Relaxed structures: GeBi2Te4

In GeBi2Te4, a fraction x of the Bi atoms was replaced by Sb. Every composition used one cell of 14 atoms with 4 of these sites, and the atoms and the lattice relaxed.

GeBi2Te4 (C2/m), relaxed in r2SCAN+rVV10 (VASP):
{"group": "C2/m", "cell": {"a": 7.515, "b": 4.337, "c": 14.238, "beta": 100.06}, "sites": [["Bi", "4i", 0.0783, 0.5, 0.7329], ["Ge", "2a", 0, 0, 0], ["Te", "4i", 0.1297, 0, 0.3915], ["Te", "4i", 0.2057, 0.5, 0.1176]]}

GeBi2Te4 (C2/m), relaxed in rev-vdW-DF2 (VASP):
{"group": "C2/m", "cell": {"a": 7.556, "b": 4.361, "c": 14.059, "beta": 100.26}, "sites": [["Bi", "4i", 0.0764, 0.5, 0.7287], ["Ge", "2a", 0, 0, 0], ["Te", "4i", 0.1326, 0, 0.3987], ["Te", "4i", 0.2067, 0.5, 0.1199]]}

Ge2Bi3SbTe8 (Pm), relaxed in r2SCAN+rVV10 (VASP):
{"group": "Pm", "cell": {"a": 7.486, "b": 4.318, "c": 14.2, "beta": 100.04}, "sites": [["Bi", "1a", 0.4226, 0, 0.2695], ["Bi", "1a", 0.5785, 0, 0.7354], ["Bi", "1b", 0.9213, 0.5, 0.2653], ["Ge", "1a", 0.0004, 0, 0.0026], ["Ge", "1b", 0.5011, 0.5, 0.9936], ["Sb", "1b", 0.0814, 0.5, 0.7315], ["Te", "1a", 0.1281, 0, 0.3918], ["Te", "1a", 0.291, 0, 0.8793], ["Te", "1a", 0.7039, 0, 0.1165], ["Te", "1a", 0.8793, 0, 0.612], ["Te", "1b", 0.2049, 0.5, 0.1177], ["Te", "1b", 0.3624, 0.5, 0.6099], ["Te", "1b", 0.6306, 0.5, 0.3941], ["Te", "1b", 0.7946, 0.5, 0.8808]]}

GeBiSbTe4 (P21/m), relaxed in r2SCAN+rVV10 (VASP):
{"group": "P2_1/m", "cell": {"a": 7.456, "b": 4.3, "c": 14.176, "beta": 100.03}, "sites": [["Bi", "2e", 0.3291, 0.75, 0.7369], ["Ge", "2e", 0.2504, 0.25, 0.9917], ["Sb", "2e", 0.1691, 0.75, 0.2709], ["Te", "2e", 0.0412, 0.75, 0.8792], ["Te", "2e", 0.1144, 0.25, 0.6095], ["Te", "2e", 0.3715, 0.25, 0.3905], ["Te", "2e", 0.4532, 0.75, 0.1182]]}

Ge2BiSb3Te8 (Pm), relaxed in r2SCAN+rVV10 (VASP):
{"group": "Pm", "cell": {"a": 7.423, "b": 4.279, "c": 14.118, "beta": 99.98}, "sites": [["Bi", "1a", 0.4219, 0, 0.2647], ["Ge", "1a", 0.9988, 0, 0.993], ["Ge", "1b", 0.4979, 0.5, 0.0032], ["Sb", "1a", 0.578, 0, 0.7312], ["Sb", "1b", 0.0785, 0.5, 0.7366], ["Sb", "1b", 0.9192, 0.5, 0.2698], ["Te", "1a", 0.1222, 0, 0.391], ["Te", "1a", 0.2943, 0, 0.8786], ["Te", "1a", 0.7089, 0, 0.1195], ["Te", "1a", 0.8734, 0, 0.6132], ["Te", "1b", 0.2045, 0.5, 0.1179], ["Te", "1b", 0.3713, 0.5, 0.6109], ["Te", "1b", 0.6378, 0.5, 0.3929], ["Te", "1b", 0.7933, 0.5, 0.8774]]}

Ge2BiSb3Te8 (Pm), relaxed in rev-vdW-DF2 (VASP):
{"group": "Pm", "cell": {"a": 7.464, "b": 4.307, "c": 13.935, "beta": 100.19}, "sites": [["Bi", "1a", 0.424, 0, 0.2704], ["Ge", "1a", 0.999, 0, 0.995], ["Ge", "1b", 0.4993, 0.5, 0.0015], ["Sb", "1a", 0.5762, 0, 0.7278], ["Sb", "1b", 0.0774, 0.5, 0.7311], ["Sb", "1b", 0.9218, 0.5, 0.2728], ["Te", "1a", 0.125, 0, 0.3983], ["Te", "1a", 0.2934, 0, 0.8764], ["Te", "1a", 0.7101, 0, 0.1219], ["Te", "1a", 0.8701, 0, 0.6057], ["Te", "1b", 0.2043, 0.5, 0.1204], ["Te", "1b", 0.368, 0.5, 0.6033], ["Te", "1b", 0.6401, 0.5, 0.4005], ["Te", "1b", 0.7912, 0.5, 0.8752]]}

GeSb2Te4 (C2/m), relaxed in r2SCAN+rVV10 (VASP):
{"group": "C2/m", "cell": {"a": 7.385, "b": 4.261, "c": 14.063, "beta": 99.95}, "sites": [["Ge", "2a", 0, 0, 0], ["Sb", "4i", 0.0787, 0.5, 0.7336], ["Te", "4i", 0.1287, 0, 0.3895], ["Te", "4i", 0.2067, 0.5, 0.1212]]}

GeSb2Te4 (C2/m), relaxed in rev-vdW-DF2 (VASP):
{"group": "C2/m", "cell": {"a": 7.429, "b": 4.289, "c": 13.887, "beta": 100.17}, "sites": [["Ge", "2a", 0, 0, 0], ["Sb", "4i", 0.0769, 0.5, 0.729], ["Te", "4i", 0.1315, 0, 0.3971], ["Te", "4i", 0.2077, 0.5, 0.1236]]}
